Crystal record: La3Zn2Al (P4/mmm)

The starting structure is a calculated one from the Alexandria database (agm003438289).

Method
r2SCAN: meta-GGA DFT (our DFT code), gave the structure
HSE06: hybrid DFT (our DFT code), at the r2SCAN geometry
PBEsol: plane-wave DFT (our DFT code), relaxed for itself
HISS+SOC: hybrid DFT (our DFT code), at the r2SCAN geometry

Computing times, on virtual CPUs of a shared AMD EPYC server
Method | k-points | One run
r2SCAN (our DFT code) | 10×10×3 | 36 s on 1 CPU
r2SCAN (VASP) | 10×10×3 | not given
PBEsol (our DFT code) | 10×10×3 | 20 s on 1 CPU
r2SCAN+SOC (our DFT code) | 10×10×3 | 69 s on 1 CPU
HSE06 (our DFT code) | 10×10×3 | 34 s on 6 CPUs
HISS+SOC (our DFT code) | 10×10×3 | 1.9 min on 16 CPUs
One run is the wall time to compute the 6-atom cell from scratch, at fixed geometry with those k-points, plus any analysis of its bands, orbitals and charges, which differs between methods.

HSE06 tends to make a metal's bands too wide and its moments too large, so a GGA is often nearer to measurement. HISS+SOC tends to make a metal's bands too wide and its moments too large, so a GGA is often nearer to measurement. HISS is a doubly range-separated hybrid on PBE, with exact exchange only at middle range. The density of states is a broadened average over interpolated bands, and can be 20% or more from the value at the Fermi level itself.

Structure
The crystal is tetragonal (P4/mmm). Its primitive cell in POSCAR format:
La3Zn2Al
1.0
3.7296 0 0
0 3.7296 0
0 0 11.5857
Al Zn La
1 2 3
Direct
0.5 0.5 0.5
0.5 0.5 0.1614
0.5 0.5 0.8386
0 0 0
0 0 0.3293
0 0 0.6707

Stability
At 0 K, PBEsol finds no imaginary vibration at the zone centre, though the machine-learned potential PET-OMat-S finds a vibration that is very soft or unstable.

Properties
Property | Method and value
Formation energy (eV/atom) | r2SCAN gives −0.344, PBEsol gives −0.293
Volume per atom (Å³) | r2SCAN gives 26.86, PBEsol gives 25.48
Bulk modulus (GPa) | PBEsol gives 52
Density of states at E_F (states/eV per atom) | r2SCAN gives 1.00, HSE06 gives 0.88, PBEsol gives 1.00, HISS+SOC gives 0.84
Shear modulus (GPa) | PBEsol gives 26
Debye temperature from elasticity (K) | PBEsol gives 231
Highest phonon at Γ (cm⁻¹) | PBEsol gives 205

It has no band gap in r2SCAN. It has none in HSE06 or HISS+SOC either. PBEsol+D3 in the program GPAW has no result, as it didn't converge within the allowed steps.